Relaxed structures: MoSSe

One point defect at a time was put into MoSSe: Se vacancy; Se-on-Mo antisite; Mo interstitial. The perfect cell has 24 atoms. Its lattice was held, and the atoms relaxed.

MoSSe (P-3m1), relaxed in r2SCAN+D3(BJ) (VASP):
{"group": "P-3m1", "cell": {"a": 3.238, "c": 12.749}, "sites": [["Mo", "2c", 0, 0, 0.2627], ["S", "2d", "1/3", "2/3", 0.3818], ["Se", "2d", "1/3", "2/3", 0.1302]]}

A neutral Se vacancy in MoSSe (P-3m1), 24-atom cell, spin-polarized, relaxed in r2SCAN+D3(BJ) (VASP):
{"group": "P3m1", "cell": {"a": 6.477, "c": 12.749}, "sites": [["Mo", "1c", "2/3", "1/3", 0.2597], ["Mo", "1c", "2/3", "1/3", 0.7394], ["Mo", "3d", 0.1624, 0.3248, 0.7394], ["Mo", "3d", 0.1666, 0.3332, 0.2604], ["S", "1a", 0, 0, 0.6198], ["S", "1b", "1/3", "2/3", 0.3794], ["S", "3d", 0.0066, 0.5033, 0.6214], ["S", "3d", 0.3339, 0.167, 0.3794], ["Se", "1b", "1/3", "2/3", 0.1279], ["Se", "3d", 0.3323, 0.1662, 0.1274], ["Se", "3d", 0.5009, 0.0018, 0.872]]}

A neutral Se vacancy in MoSSe (P-3m1), 24-atom cell, spin-polarized, relaxed in PBE+D3(BJ) (VASP):
{"group": "P3m1", "cell": {"a": 6.438, "c": 12.456}, "sites": [["Mo", "1c", "2/3", "1/3", 0.2622], ["Mo", "1c", "2/3", "1/3", 0.7368], ["Mo", "3d", 0.1623, 0.3246, 0.7369], ["Mo", "3d", 0.1666, 0.3331, 0.2631], ["S", "1a", 0, 0, 0.6138], ["S", "1b", "1/3", "2/3", 0.3854], ["S", "3d", 0.0069, 0.5034, 0.616], ["S", "3d", 0.3341, 0.1671, 0.3853], ["Se", "1b", "1/3", "2/3", 0.126], ["Se", "3d", 0.332, 0.166, 0.1253], ["Se", "3d", 0.5007, 0.0014, 0.8742]]}

A neutral Se-on-Mo antisite in MoSSe (P-3m1), 24-atom cell, relaxed in r2SCAN+D3(BJ) (VASP):
24
Lattice="6.4769 0 0 -3.2385 5.6092 0 0 0 12.7492" pbc="T T T"
Se 1.509 4.624 1.578
Se -0.079 1.929 1.652
Se 3.2 1.861 1.697
Se -1.619 4.596 1.652
Mo 4.819 2.795 3.392
Mo 1.548 2.854 3.356
Mo -0.004 5.543 3.356
Se 0.569 0.342 3.512
S 1.635 4.697 4.775
S 3.207 1.865 4.87
S -0.061 2.01 4.997
S -1.539 4.571 4.997
S 1.572 0.921 7.891
S 4.808 0.917 7.884
S -0.042 3.728 7.885
S 3.187 3.725 7.884
Mo 1.571 2.791 9.404
Mo 4.81 2.79 9.394
Mo -0.048 5.594 9.404
Mo 3.19 5.595 9.403
Se 1.571 0.92 11.098
Se 4.811 0.923 11.093
Se -0.054 3.722 11.09
Se 3.194 3.724 11.093

A neutral Se-on-Mo antisite in MoSSe (P-3m1), 24-atom cell, relaxed in PBE+D3(BJ) (VASP):
24
Lattice="6.4382 0 0 -3.2191 5.5757 0 0 0 12.4559" pbc="T T T"
Se 1.528 4.612 1.515
Se 3.167 1.842 1.607
Se -0.08 1.915 1.555
Se -1.612 4.568 1.555
Mo 1.538 2.833 3.289
Mo 4.774 2.769 3.319
Mo -0.008 5.511 3.289
Se 0.531 0.32 3.447
S 1.63 4.671 4.725
S 3.175 1.846 4.809
S -0.069 1.999 4.936
S -1.534 4.536 4.936
S 4.784 0.915 7.65
S -0.034 3.711 7.65
S 3.173 3.705 7.65
S 1.568 0.919 7.657
Mo 1.567 2.777 9.178
Mo 4.788 2.778 9.166
Mo -0.042 5.564 9.178
Mo 3.176 5.564 9.176
Se 1.567 0.918 10.89
Se 4.787 0.922 10.884
Se -0.047 3.703 10.884
Se 3.181 3.705 10.884

A neutral Mo interstitial in MoSSe (P-3m1), 24-atom cell, relaxed in r2SCAN+D3(BJ) (VASP):
{"group": "P-3m1", "cell": {"a": 6.477, "c": 12.749}, "sites": [["Mo", "1b", 0, 0, 0.5], ["Mo", "2c", 0, 0, 0.2644], ["Mo", "6i", 0.0069, 0.5035, 0.736], ["S", "2d", "1/3", "2/3", 0.6154], ["S", "6i", 0.1685, 0.3369, 0.384], ["Se", "2d", "1/3", "2/3", 0.8718], ["Se", "6i", 0.166, 0.332, 0.1316]]}
